Orthorhombic NbWV2Se8 from first principles

NbWV2Se8 was derived from NbWV2O8 (Imm2; itself made from VO2 by substitution) by replacing O by Se.

Method
We optimised the atoms and lattice with plane-wave PBEsol in VASP, keeping the symmetry. We then ran r2SCAN (VASP) on the result.

Computing times, on virtual CPUs of a shared server
Method | k-points | One run
PBEsol (VASP) | 6×6×6 | 2.6 min on 8 CPUs
r2SCAN (VASP) | 6×6×6 | 4.5 min on 8 CPUs
One run is the wall time to compute the 12-atom cell from scratch, at fixed geometry with those k-points, plus any analysis of its bands, orbitals and charges, which differs between methods.

A machine-learned potential finds that this structure, once disturbed, distorts and gains at least 38 meV per atom. The density of states is a broadened average over interpolated bands, and can be 20% or more from the value at the Fermi level itself.

Structure
Orthorhombic, Imm2 (No. 44), with a = 8.579 Å, b = 8.594 Å, c = 6.810 Å
Se 4d (0, 0.283, 0.996), 4c (0.204, 0, 0.753), 4d (0, 0.309, 0.504), 4c (0.215, 0, 0.243)
V 2a (0, 0, 0.020), 2b (1/2, 0, 0.287)
Nb 2a (0, 0, 0.482)
W 2b (0, 1/2, 0.222)

Properties
Formation energy (eV/atom): PBEsol gives −0.485
Volume per atom (Å³): PBEsol gives 20.92
Density of states within 0.4 eV of E_F (states/eV per atom): PBEsol gives 0.68, r2SCAN gives 0.61

It has no band gap in PBEsol, and the states at the Fermi level are mainly V d and Se p.